Relaxed structures: InGa4AlP6

One point defect at a time was put into InGa4AlP6: Ga-on-P antisite (site 2 of 6); Ga vacancy (site 3 of 4); In interstitial. The perfect cell has 24 atoms. Its lattice was held, and the atoms relaxed.

InGa4AlP6 (P1), relaxed in PBEsol (VASP):
24
Lattice="3.885 -6.4028 0 3.885 6.4028 0 -1.9425 0.0006 10.1133" pbc="T T T"
P 1.942 2.347 0.976
P 5.827 2.347 0.976
Ga 1.943 0.009 1.091
Ga 5.828 0.009 1.091
In 3.885 -3.181 2.259
P 0 -0.664 2.263
P 3.885 -0.664 2.263
In 3.885 3.222 2.259
Ga 0.001 0.003 4.535
Ga 3.886 0.003 4.535
P 3.886 -4.035 4.626
P 3.886 2.368 4.625
P 1.943 -0.827 5.623
P 5.828 -0.827 5.623
Ga 1.943 -3.205 5.67
Ga 1.943 3.198 5.67
P 1.941 -4.021 7.865
Al 1.943 -0.012 7.865
Al 5.828 -0.012 7.865
P 1.941 2.381 7.865
Ga 3.884 -3.196 8.927
Ga 3.884 3.207 8.927
P 0 -0.823 8.98
P 3.885 -0.823 8.98

A neutral Ga-on-P antisite (site 2 of 6) in InGa4AlP6 (P1), 24-atom cell, spin-polarized, relaxed in PBEsol (VASP):
24
Lattice="3.885 -6.4028 0 3.885 6.4028 0 -1.9425 0.0006 10.1133" pbc="T T T"
P 1.93 2.334 0.971
P 5.823 2.335 0.961
Ga 1.938 0.001 1.094
Ga 5.829 0.006 1.113
In 3.881 3.235 2.24
In 3.874 -3.175 2.266
P 0.005 -0.653 2.282
P 3.878 -0.662 2.271
Ga 0.045 0.042 4.545
Ga 3.85 0.042 4.534
P 3.938 -4.005 4.643
P 3.855 2.401 4.616
Ga 1.948 -3.231 5.63
P 1.95 -0.862 5.63
P 5.83 -0.707 5.583
Ga 1.959 3.365 5.655
P 1.942 -4.04 7.847
Ga 1.924 2.274 7.812
Al 1.948 -0.15 7.912
Al 5.826 -0.036 7.87
Ga 3.841 -3.191 8.936
Ga 3.916 3.204 8.918
P -0.018 -0.863 9.008
P 3.904 -0.858 9.025

A neutral Ga vacancy (site 3 of 4) in InGa4AlP6 (P1), 24-atom cell, spin-polarized, relaxed in PBEsol (VASP):
23
Lattice="3.885 -6.4028 0 3.885 6.4028 0 -1.9425 0.0006 10.1133" pbc="T T T"
P 5.813 2.347 0.992
P 1.95 2.35 0.995
Ga 1.892 -0.004 1.108
Ga 5.867 -0.007 1.116
P 3.876 -0.685 2.246
In 3.883 3.343 2.277
In 3.879 -3.226 2.356
P -0.006 -0.558 2.409
Ga 3.897 0.036 4.509
P 3.888 2.396 4.63
P 3.886 -4.276 4.661
P 5.845 -0.812 5.545
Ga 2.012 -3.2 5.632
P 1.975 -0.824 5.584
Ga 1.877 3.208 5.63
Al 1.942 -0.013 7.827
Al 5.822 -0.026 7.799
P 1.933 -4.023 7.855
P 1.944 2.387 7.856
Ga 3.877 -3.195 8.927
Ga 3.882 3.219 8.93
P -0.01 -0.812 8.966
P 3.889 -0.823 8.977

A neutral In interstitial in InGa4AlP6 (P1), 24-atom cell, relaxed in PBEsol (VASP):
25
Lattice="3.885 -6.4028 0 3.885 6.4028 0 -1.9425 0.0006 10.1133" pbc="T T T"
Ga 3.972 -5.149 0.027
P 5.809 2.319 1.029
P 2.1 2.398 0.977
Ga 5.805 -0.091 1.144
In 2.249 -0.163 1.155
P 0.029 -0.576 2.347
In 3.971 -3.343 2.409
In 3.944 3.329 2.404
P 4.139 -0.855 2.518
Ga 0.032 -0.054 4.638
Ga 4 -0.006 4.677
P 3.962 2.335 4.692
P 3.937 -4.122 4.758
P 2.026 -0.832 5.623
Ga 2.01 -3.17 5.653
P 5.894 -0.929 5.673
Ga 2.006 3.118 5.719
P 2.003 -4.069 7.812
Al 5.88 -0.083 7.837
Al 2.009 -0.086 7.853
P 1.989 2.285 7.892
Ga 3.971 -3.191 8.859
P 0.073 -0.933 8.875
Ga 3.905 3.125 8.892
P 3.93 -0.846 8.989
